Relaxed structures: Ta2WSnSe8

In Ta2WSnSe8, every Se atom was replaced by S or Te. Each began in the structure of Ta2WSnSe8, and the atoms and the lattice relaxed within its symmetry.

Ta2WSnSe8 (P3m1), relaxed in vdW-DF3-opt2 (Quantum ESPRESSO):
{"group": "P3m1", "cell": {"a": 3.47, "c": 25.89}, "sites": [["Se", "1b", "1/3", "2/3", 0.311], ["Se", "1b", "1/3", "2/3", 0.44], ["Se", "1b", "1/3", "2/3", 0.8106], ["Se", "1b", "1/3", "2/3", 0.9361], ["Se", "1c", "2/3", "1/3", 0.0551], ["Se", "1c", "2/3", "1/3", 0.197], ["Se", "1c", "2/3", "1/3", 0.5606], ["Se", "1c", "2/3", "1/3", 0.6897], ["Sn", "1b", "1/3", "2/3", 0.1262], ["Ta", "1b", "1/3", "2/3", 0.6251], ["Ta", "1c", "2/3", "1/3", 0.3753], ["W", "1c", "2/3", "1/3", 0.8734]]}

Ta2WSnSe8 (P3m1), relaxed in LDA (SIESTA):
{"group": "P3m1", "cell": {"a": 3.422, "c": 25.081}, "sites": [["Se", "1b", "1/3", "2/3", 0.3099], ["Se", "1b", "1/3", "2/3", 0.4426], ["Se", "1b", "1/3", "2/3", 0.8077], ["Se", "1b", "1/3", "2/3", 0.9375], ["Se", "1c", "2/3", "1/3", 0.0525], ["Se", "1c", "2/3", "1/3", 0.2], ["Se", "1c", "2/3", "1/3", 0.5586], ["Se", "1c", "2/3", "1/3", 0.6914], ["Sn", "1b", "1/3", "2/3", 0.1263], ["Ta", "1b", "1/3", "2/3", 0.6249], ["Ta", "1c", "2/3", "1/3", 0.376], ["W", "1c", "2/3", "1/3", 0.8726]]}

Ta2WSnS8 (P3m1), relaxed in rVV10 (our DFT code):
{"group": "P3m1", "cell": {"a": 3.393, "c": 24.601}, "sites": [["S", "1b", "1/3", "2/3", 0.3115], ["S", "1b", "1/3", "2/3", 0.4387], ["S", "1b", "1/3", "2/3", 0.8126], ["S", "1b", "1/3", "2/3", 0.9366], ["S", "1c", "2/3", "1/3", 0.0568], ["S", "1c", "2/3", "1/3", 0.1925], ["S", "1c", "2/3", "1/3", 0.562], ["S", "1c", "2/3", "1/3", 0.6893], ["Sn", "1b", "1/3", "2/3", 0.1248], ["Ta", "1b", "1/3", "2/3", 0.6255], ["Ta", "1c", "2/3", "1/3", 0.375], ["W", "1c", "2/3", "1/3", 0.8746]]}

Ta2WSnS8 (P3m1), relaxed in vdW-DF3-opt2 (Quantum ESPRESSO):
{"group": "P3m1", "cell": {"a": 3.344, "c": 24.346}, "sites": [["S", "1b", "1/3", "2/3", 0.3104], ["S", "1b", "1/3", "2/3", 0.4383], ["S", "1b", "1/3", "2/3", 0.8125], ["S", "1b", "1/3", "2/3", 0.9372], ["S", "1c", "2/3", "1/3", 0.0569], ["S", "1c", "2/3", "1/3", 0.1936], ["S", "1c", "2/3", "1/3", 0.5616], ["S", "1c", "2/3", "1/3", 0.6895], ["Sn", "1b", "1/3", "2/3", 0.1254], ["Ta", "1b", "1/3", "2/3", 0.6254], ["Ta", "1c", "2/3", "1/3", 0.3743], ["W", "1c", "2/3", "1/3", 0.8749]]}

Ta2WSnS8 (P3m1), relaxed in LDA (SIESTA):
{"group": "P3m1", "cell": {"a": 3.297, "c": 23.521}, "sites": [["S", "1b", "1/3", "2/3", 0.3084], ["S", "1b", "1/3", "2/3", 0.4396], ["S", "1b", "1/3", "2/3", 0.811], ["S", "1b", "1/3", "2/3", 0.9392], ["S", "1c", "2/3", "1/3", 0.0548], ["S", "1c", "2/3", "1/3", 0.1971], ["S", "1c", "2/3", "1/3", 0.5594], ["S", "1c", "2/3", "1/3", 0.6907], ["Sn", "1b", "1/3", "2/3", 0.1261], ["Ta", "1b", "1/3", "2/3", 0.6248], ["Ta", "1c", "2/3", "1/3", 0.3738], ["W", "1c", "2/3", "1/3", 0.8751]]}

Ta2WSnTe8 (P3m1), relaxed in rVV10 (our DFT code):
{"group": "P3m1", "cell": {"a": 3.704, "c": 29.283}, "sites": [["Sn", "1b", "1/3", "2/3", 0.1248], ["Ta", "1b", "1/3", "2/3", 0.6258], ["Ta", "1c", "2/3", "1/3", 0.384], ["Te", "1b", "1/3", "2/3", 0.3205], ["Te", "1b", "1/3", "2/3", 0.4473], ["Te", "1b", "1/3", "2/3", 0.8045], ["Te", "1b", "1/3", "2/3", 0.9268], ["Te", "1c", "2/3", "1/3", 0.0454], ["Te", "1c", "2/3", "1/3", 0.2037], ["Te", "1c", "2/3", "1/3", 0.5624], ["Te", "1c", "2/3", "1/3", 0.6891], ["W", "1c", "2/3", "1/3", 0.8657]]}

Ta2WSnTe8 (P3m1), relaxed in vdW-DF3-opt2 (Quantum ESPRESSO):
{"group": "P3m1", "cell": {"a": 3.642, "c": 28.874}, "sites": [["Sn", "1b", "1/3", "2/3", 0.1251], ["Ta", "1b", "1/3", "2/3", 0.6256], ["Ta", "1c", "2/3", "1/3", 0.3838], ["Te", "1b", "1/3", "2/3", 0.3197], ["Te", "1b", "1/3", "2/3", 0.4477], ["Te", "1b", "1/3", "2/3", 0.8038], ["Te", "1b", "1/3", "2/3", 0.9275], ["Te", "1c", "2/3", "1/3", 0.0456], ["Te", "1c", "2/3", "1/3", 0.2042], ["Te", "1c", "2/3", "1/3", 0.5617], ["Te", "1c", "2/3", "1/3", 0.6896], ["W", "1c", "2/3", "1/3", 0.8657]]}

Ta2WSnTe8 (P3m1), relaxed in LDA (SIESTA):
{"group": "P3m1", "cell": {"a": 3.574, "c": 28.103}, "sites": [["Sn", "1b", "1/3", "2/3", 0.1251], ["Ta", "1b", "1/3", "2/3", 0.6256], ["Ta", "1c", "2/3", "1/3", 0.3843], ["Te", "1b", "1/3", "2/3", 0.3184], ["Te", "1b", "1/3", "2/3", 0.4498], ["Te", "1b", "1/3", "2/3", 0.8016], ["Te", "1b", "1/3", "2/3", 0.9287], ["Te", "1c", "2/3", "1/3", 0.0434], ["Te", "1c", "2/3", "1/3", 0.2069], ["Te", "1c", "2/3", "1/3", 0.56], ["Te", "1c", "2/3", "1/3", 0.6911], ["W", "1c", "2/3", "1/3", 0.8651]]}

Ta2WSnS8 (P3m1), held on the lattice of Ta2WSnSe8, relaxed in r2SCAN+rVV10 (our DFT code):
{"group": "P3m1", "cell": {"a": 3.482, "c": 25.932}, "sites": [["S", "1b", "1/3", "2/3", 0.3169], ["S", "1b", "1/3", "2/3", 0.4336], ["S", "1b", "1/3", "2/3", 0.8174], ["S", "1b", "1/3", "2/3", 0.9311], ["S", "1c", "2/3", "1/3", 0.0617], ["S", "1c", "2/3", "1/3", 0.1864], ["S", "1c", "2/3", "1/3", 0.5681], ["S", "1c", "2/3", "1/3", 0.6847], ["Sn", "1b", "1/3", "2/3", 0.1242], ["Ta", "1b", "1/3", "2/3", 0.6263], ["Ta", "1c", "2/3", "1/3", 0.3753], ["W", "1c", "2/3", "1/3", 0.8743]]}

Ta2WSnS8 (P3m1), held on the lattice of Ta2WSnSe8, relaxed in rVV10 (our DFT code):
{"group": "P3m1", "cell": {"a": 3.53, "c": 26.086}, "sites": [["S", "1b", "1/3", "2/3", 0.3153], ["S", "1b", "1/3", "2/3", 0.4329], ["S", "1b", "1/3", "2/3", 0.8172], ["S", "1b", "1/3", "2/3", 0.9319], ["S", "1c", "2/3", "1/3", 0.0612], ["S", "1c", "2/3", "1/3", 0.1878], ["S", "1c", "2/3", "1/3", 0.568], ["S", "1c", "2/3", "1/3", 0.6856], ["Sn", "1b", "1/3", "2/3", 0.1247], ["Ta", "1b", "1/3", "2/3", 0.6267], ["Ta", "1c", "2/3", "1/3", 0.3741], ["W", "1c", "2/3", "1/3", 0.8745]]}

Ta2WSnS8 (P3m1), held on the lattice of Ta2WSnSe8, relaxed in vdW-DF3-opt2 (Quantum ESPRESSO):
{"group": "P3m1", "cell": {"a": 3.47, "c": 25.889}, "sites": [["S", "1b", "1/3", "2/3", 0.3152], ["S", "1b", "1/3", "2/3", 0.4331], ["S", "1b", "1/3", "2/3", 0.8172], ["S", "1b", "1/3", "2/3", 0.9322], ["S", "1c", "2/3", "1/3", 0.0618], ["S", "1c", "2/3", "1/3", 0.1886], ["S", "1c", "2/3", "1/3", 0.567], ["S", "1c", "2/3", "1/3", 0.6849], ["Sn", "1b", "1/3", "2/3", 0.1253], ["Ta", "1b", "1/3", "2/3", 0.6258], ["Ta", "1c", "2/3", "1/3", 0.3741], ["W", "1c", "2/3", "1/3", 0.8747]]}

Ta2WSnS8 (P3m1), held on the lattice of Ta2WSnSe8, relaxed in LDA (SIESTA):
{"group": "P3m1", "cell": {"a": 3.422, "c": 25.087}, "sites": [["S", "1b", "1/3", "2/3", 0.3029], ["S", "1b", "1/3", "2/3", 0.4233], ["S", "1b", "1/3", "2/3", 0.8216], ["S", "1b", "1/3", "2/3", 0.9393], ["S", "1c", "2/3", "1/3", 0.058], ["S", "1c", "2/3", "1/3", 0.189], ["S", "1c", "2/3", "1/3", 0.5727], ["S", "1c", "2/3", "1/3", 0.6933], ["Sn", "1b", "1/3", "2/3", 0.1237], ["Ta", "1b", "1/3", "2/3", 0.6328], ["Ta", "1c", "2/3", "1/3", 0.3629], ["W", "1c", "2/3", "1/3", 0.8805]]}
